Relaxed structures: Mg3Y3PtPd2

One point defect at a time was put into Mg3Y3PtPd2: Y vacancy; Pt-on-Y antisite; Mg-on-Pd antisite. The perfect cell has 54 atoms. Its lattice was held, and the atoms relaxed.

A neutral Y vacancy in Mg3Y3PtPd2 (P31m), 54-atom cell, relaxed in r2SCAN:
53
Lattice="-3.6809 6.3756 8.2655 -3.6809 -6.3756 8.2655 7.3619 0 8.2655" pbc="T T T"
Y -1.464 -2.601 4.094
Pt 0.067 0 4.076
Y -1.464 2.601 4.094
Y 3.014 0 4.183
Mg 0.901 -1.528 6.186
Mg -1.756 0 6.157
Mg 0.901 1.528 6.186
Y -1.455 -2.555 8.255
Pt 0.017 0 8.277
Y 3.005 0 8.293
Pt 7.162 0 8.275
Y -1.455 2.555 8.255
Mg -2.673 -4.882 10.209
Mg -2.673 4.882 10.209
Pd -3.658 -2.141 10.281
Mg -1.778 0 10.33
Pd -3.658 2.141 10.281
Pd 0.036 -4.152 10.424
Pd 3.664 -2.13 10.356
Mg 0.897 -1.526 10.391
Mg 5.549 0 10.379
Mg 0.897 1.526 10.391
Pd 3.664 2.13 10.356
Pd 0.036 4.152 10.424
Y -4.378 0 12.287
Y 2.204 -3.796 12.42
Y -1.519 -2.599 12.408
Pt -0.052 0 12.449
Y -1.519 2.599 12.408
Y 2.204 3.796 12.42
Y 2.988 0 12.463
Pd -3.679 -2.223 14.375
Pd -3.679 2.223 14.375
Pd -0.01 -4.258 14.478
Pd 3.72 -2.155 14.475
Mg 0.859 -1.553 14.482
Mg 0.859 1.553 14.482
Pd 3.72 2.155 14.475
Pd -0.01 4.258 14.478
Mg -6.374 -1.486 14.561
Mg -1.982 0 14.574
Mg -6.374 1.486 14.561
Y 2.17 -3.769 16.532
Y -1.528 -2.638 16.54
Pt -0.063 0 16.514
Y 3.019 0 16.502
Y -1.528 2.638 16.54
Y 2.17 3.769 16.532
Mg -1.932 0 18.499
Mg 0.853 -1.538 18.561
Mg 0.853 1.538 18.561
Pt 0.022 0 20.678
Mg -1.795 0 22.716

A neutral Y vacancy in Mg3Y3PtPd2 (P31m), 54-atom cell, relaxed in PBEsol:
53
Lattice="-3.6515 6.3246 8.181 -3.6515 -6.3246 8.181 7.303 0 8.181" pbc="T T T"
Pt 0.065 0 4.029
Y -1.452 -2.58 4.052
Y 2.99 0 4.131
Y -1.452 2.58 4.052
Mg 0.903 -1.524 6.119
Mg -1.756 0 6.094
Mg 0.903 1.524 6.119
Y -1.439 -2.534 8.17
Pt 0.019 0 8.192
Y 2.983 0 8.205
Pt 7.097 0 8.19
Y -1.439 2.534 8.17
Mg -2.643 -4.831 10.1
Mg -2.643 4.831 10.1
Pd -3.629 -2.126 10.175
Mg -1.78 0 10.225
Pd -3.629 2.126 10.175
Pd 0.038 -4.118 10.318
Pd 3.633 -2.113 10.252
Mg 0.896 -1.521 10.289
Mg 5.481 0 10.277
Mg 0.896 1.521 10.289
Pd 3.633 2.113 10.252
Pd 0.038 4.118 10.318
Y -4.341 0 12.168
Y 2.189 -3.767 12.291
Y -1.507 -2.576 12.283
Pt -0.064 0 12.333
Y 2.961 0 12.339
Y -1.507 2.576 12.283
Y 2.189 3.767 12.291
Pd -3.651 -2.208 14.231
Pd -3.651 2.208 14.231
Pd -0.011 -4.224 14.325
Pd 3.69 -2.138 14.325
Mg 0.865 -1.557 14.335
Mg 0.865 1.557 14.335
Pd 3.69 2.138 14.325
Pd -0.011 4.224 14.325
Mg -6.316 -1.484 14.413
Mg -1.993 0 14.447
Mg -6.316 1.484 14.413
Pt -0.051 0 16.345
Y 2.998 0 16.335
Y 2.151 -3.743 16.363
Y -1.513 -2.623 16.371
Y -1.513 2.623 16.371
Y 2.151 3.743 16.363
Mg -1.933 0 18.297
Mg 0.861 -1.539 18.373
Mg 0.861 1.539 18.373
Pt 0.018 0 20.461
Mg -1.801 0 22.474

A neutral Pt-on-Y antisite in Mg3Y3PtPd2 (P31m), 54-atom cell, relaxed in r2SCAN:
54
Lattice="-3.6809 6.3756 8.2655 -3.6809 -6.3756 8.2655 7.3619 0 8.2655" pbc="T T T"
Y -1.432 -2.604 4.088
Pt 0.085 0 4.069
Y -1.432 2.604 4.088
Y 3.037 0 4.163
Mg 0.904 -1.536 6.176
Mg -1.757 0 6.164
Mg 0.904 1.536 6.176
Y -1.437 -2.606 8.247
Y -1.437 2.606 8.247
Pt 0.021 0 8.271
Y 3.006 0 8.3
Pt 7.211 0 8.272
Mg -2.603 -4.915 10.18
Mg -2.603 4.915 10.18
Pd 0.018 -4.18 10.346
Pd -3.647 -2.152 10.271
Mg -1.78 0 10.313
Pd -3.647 2.152 10.271
Pd 0.018 4.18 10.346
Pd 3.673 -2.125 10.365
Mg 0.876 -1.533 10.414
Mg 5.577 0 10.366
Mg 0.876 1.533 10.414
Pd 3.673 2.125 10.365
Y -4.361 0 12.322
Y 2.204 -3.813 12.405
Y -1.531 -2.59 12.43
Y 2.982 0 12.45
Y -1.531 2.59 12.43
Y 2.204 3.813 12.405
Pt -0.098 0 12.472
Pd 0.002 -4.264 14.475
Pd -3.698 -2.181 14.467
Pd 3.73 -2.177 14.476
Mg 0.857 -1.555 14.475
Mg 0.857 1.555 14.475
Pd -3.698 2.181 14.467
Pd 3.73 2.177 14.476
Pd 0.002 4.264 14.475
Mg -6.322 -1.455 14.579
Mg -6.322 1.455 14.579
Mg -2.092 0 14.763
Y 2.176 -3.783 16.531
Y -1.507 -2.667 16.549
Pt -4.628 0 16.494
Pt 0.002 0 16.52
Y 3.021 0 16.499
Y -1.507 2.667 16.549
Y 2.176 3.783 16.531
Mg -2.076 0 18.295
Mg 0.856 -1.531 18.575
Mg 0.856 1.531 18.575
Pt 0.026 0 20.68
Mg -1.777 0 22.731

A neutral Pt-on-Y antisite in Mg3Y3PtPd2 (P31m), 54-atom cell, relaxed in PBEsol:
54
Lattice="-3.6515 6.3246 8.181 -3.6515 -6.3246 8.181 7.303 0 8.181" pbc="T T T"
Pt 0.075 0 4.033
Y -1.425 -2.583 4.053
Y 3.008 0 4.11
Y -1.425 2.583 4.053
Mg 0.902 -1.538 6.116
Mg -1.76 0 6.106
Mg 0.902 1.538 6.116
Y -1.43 -2.589 8.166
Pt 0.02 0 8.189
Y 2.98 0 8.209
Pt 7.174 0 8.185
Y -1.43 2.589 8.166
Mg -2.591 -4.859 10.087
Mg -2.591 4.859 10.087
Pd 0.015 -4.159 10.231
Pd -3.622 -2.137 10.171
Mg -1.784 0 10.21
Pd -3.622 2.137 10.171
Pd 0.015 4.159 10.231
Pd 3.642 -2.106 10.256
Mg 0.874 -1.533 10.306
Mg 5.512 0 10.258
Mg 0.874 1.533 10.306
Pd 3.642 2.106 10.256
Y -4.325 0 12.207
Y 2.183 -3.779 12.273
Y -1.519 -2.573 12.301
Y 2.957 0 12.322
Y -1.519 2.573 12.301
Y 2.183 3.779 12.273
Pt -0.107 0 12.353
Pd -0.001 -4.231 14.325
Pd -3.67 -2.156 14.325
Pd 3.694 -2.158 14.326
Mg 0.868 -1.561 14.325
Mg 0.868 1.561 14.325
Pd -3.67 2.156 14.325
Pd 3.694 2.158 14.326
Pd -0.001 4.231 14.325
Mg -6.279 -1.459 14.415
Mg -6.279 1.459 14.415
Mg -2.061 0 14.593
Pt -4.546 0 16.336
Y 3 0 16.332
Y 2.161 -3.759 16.362
Y -1.498 -2.638 16.378
Pt 0.016 0 16.35
Y -1.498 2.638 16.378
Y 2.161 3.759 16.362
Mg -2.035 0 18.136
Mg 0.869 -1.539 18.386
Mg 0.869 1.539 18.386
Pt 0.01 0 20.451
Mg -1.782 0 22.493

A neutral Mg-on-Pd antisite in Mg3Y3PtPd2 (P31m), 54-atom cell, relaxed in r2SCAN:
{"group": "R3", "cell": {"a": 12.751, "c": 24.797}, "sites": [["Mg", "3a", 0, 0, 0.4166], ["Mg", "9b", 0.0745, 0.5843, 0.0832], ["Mg", "9b", 0.0786, 0.8282, 0.2512], ["Mg", "9b", 0.0789, 0.5842, 0.7502], ["Mg", "9b", 0.0794, 0.83, 0.9157], ["Mg", "9b", 0.0795, 0.5854, 0.2498], ["Mg", "9b", 0.0802, 0.5839, 0.4165], ["Pd", "3a", 0, 0, 0.0831], ["Pd", "3a", 0, 0, 0.2524], ["Pd", "3a", 0, 0, 0.5819], ["Pd", "3a", 0, 0, 0.7499], ["Pd", "3a", 0, 0, 0.9159], ["Pd", "9b", 0.0001, 0.3321, 0.4168], ["Pd", "9b", 0.0015, 0.3347, 0.5833], ["Pt", "9b", 0.003, 0.6687, 0.8337], ["Pt", "9b", 0.003, 0.6684, 0.666], ["Y", "9b", 0.1893, 0.4591, 0.9965], ["Y", "9b", 0.1909, 0.4597, 0.1709], ["Y", "9b", 0.1954, 0.0609, 0.6662], ["Y", "9b", 0.1961, 0.0616, 0.1668], ["Y", "9b", 0.1963, 0.061, 0.8329], ["Y", "9b", 0.1969, 0.0626, 0.0004]]}

A neutral Mg-on-Pd antisite in Mg3Y3PtPd2 (P31m), 54-atom cell, relaxed in PBEsol:
{"group": "R3", "cell": {"a": 12.649, "c": 24.543}, "sites": [["Mg", "3a", 0, 0, 0.0833], ["Mg", "9b", 0.0744, 0.5832, 0.7499], ["Mg", "9b", 0.0793, 0.8298, 0.918], ["Mg", "9b", 0.08, 0.8313, 0.5824], ["Mg", "9b", 0.0803, 0.5841, 0.4168], ["Mg", "9b", 0.0805, 0.5847, 0.9163], ["Mg", "9b", 0.0808, 0.5831, 0.0832], ["Pd", "3a", 0, 0, 0.2481], ["Pd", "3a", 0, 0, 0.4165], ["Pd", "3a", 0, 0, 0.5826], ["Pd", "3a", 0, 0, 0.7499], ["Pd", "3a", 0, 0, 0.9195], ["Pd", "9b", 0, 0.332, 0.5833], ["Pd", "9b", 0.0012, 0.3345, 0.7501], ["Pt", "9b", 0.003, 0.6685, 0.5004], ["Pt", "9b", 0.0031, 0.6685, 0.3328], ["Y", "9b", 0.189, 0.4584, 0.6633], ["Y", "9b", 0.1904, 0.459, 0.8374], ["Y", "9b", 0.1954, 0.061, 0.3327], ["Y", "9b", 0.1961, 0.0612, 0.4996], ["Y", "9b", 0.1962, 0.0615, 0.8336], ["Y", "9b", 0.1968, 0.0624, 0.6671]]}
